Relaxed structures: Ir2NiSi6

One point defect at a time was put into Ir2NiSi6: Ni-on-Si antisite (next to 2 Ir, 2 Ni and 6 Si); Ni vacancy. The perfect cell has 36 atoms. Its lattice was held, and the atoms relaxed.

Ir2NiSi6 (C2/m), relaxed in PBEsol:
{"group": "C2/m", "cell": {"a": 5.563, "b": 5.563, "c": 8.87, "beta": 108.28}, "sites": [["Ir", "4i", 0.1614, 0.5, 0.3227], ["Ni", "2a", 0, 0, 0], ["Si", "4h", 0, 0.2498, 0.5], ["Si", "8j", 0.1728, 0.2501, 0.8454]]}

A neutral Ni-on-Si antisite (next to 2 Ir, 2 Ni and 6 Si) in Ir2NiSi6 (C2/m), 36-atom cell, relaxed in PBEsol:
36
Lattice="0 -7.8674 0 7.8674 0 0 -1.9668 -1.9668 8.4224" pbc="T T T"
Ni 0.076 -3.931 0.044
Ni 3.851 -3.931 0.054
Si 5.898 -3.931 1.231
Si 1.969 -7.87 1.278
Si 5.897 -7.87 1.298
Si 0.009 -5.918 1.293
Si 3.93 -5.919 1.312
Si 1.963 -3.929 1.337
Si 0.006 -1.951 1.301
Si 3.927 -1.949 1.32
Ir 1.962 -5.911 2.731
Ir 5.913 -5.898 2.712
Ir 1.957 -1.954 2.744
Ir 5.906 -1.969 2.723
Si 1.944 -7.87 4.216
Si 5.923 -7.872 4.193
Si -0.001 -5.904 4.207
Si 3.941 -5.904 4.194
Si 1.948 -3.932 4.199
Si 5.926 -3.93 4.187
Si -0.008 -1.964 4.231
Si 3.937 -1.962 4.219
Ir 3.939 -7.865 5.633
Ir 3.941 -3.935 5.618
Ir -0.007 -7.859 5.73
Ir 0 -3.945 5.719
Si 2.02 -7.797 7.127
Si 5.845 -7.8 7.129
Si 0.002 -5.898 7.139
Si 2.026 -4.005 7.125
Si 5.847 -3.999 7.123
Si 0 -1.971 7.121
Si 3.933 -1.972 7.071
Ni 3.925 -5.895 7.258
Ni 1.987 -1.97 8.392
Ni 5.879 -1.971 8.392

A neutral Ni vacancy in Ir2NiSi6 (C2/m), 36-atom cell, relaxed in PBEsol:
{"group": "C2/m", "cell": {"a": 11.126, "b": 11.126, "c": 8.87, "beta": 108.28}, "sites": [["Ir", "4i", 0.1676, 0, 0.682], ["Ir", "4i", 0.1709, 0.5, 0.6754], ["Ir", "8j", 0.0803, 0.2472, 0.3202], ["Ni", "2b", 0, 0.5, 0], ["Ni", "4e", 0.25, 0.25, 0], ["Si", "4h", 0, 0.1245, 0.5], ["Si", "4h", 0, 0.3737, 0.5], ["Si", "8j", 0.0865, 0.375, 0.8443], ["Si", "8j", 0.0865, 0.1236, 0.8535], ["Si", "8j", 0.162, 0.1236, 0.1494], ["Si", "8j", 0.1638, 0.3744, 0.1538], ["Si", "8j", 0.2496, 0.3751, 0.4954]]}
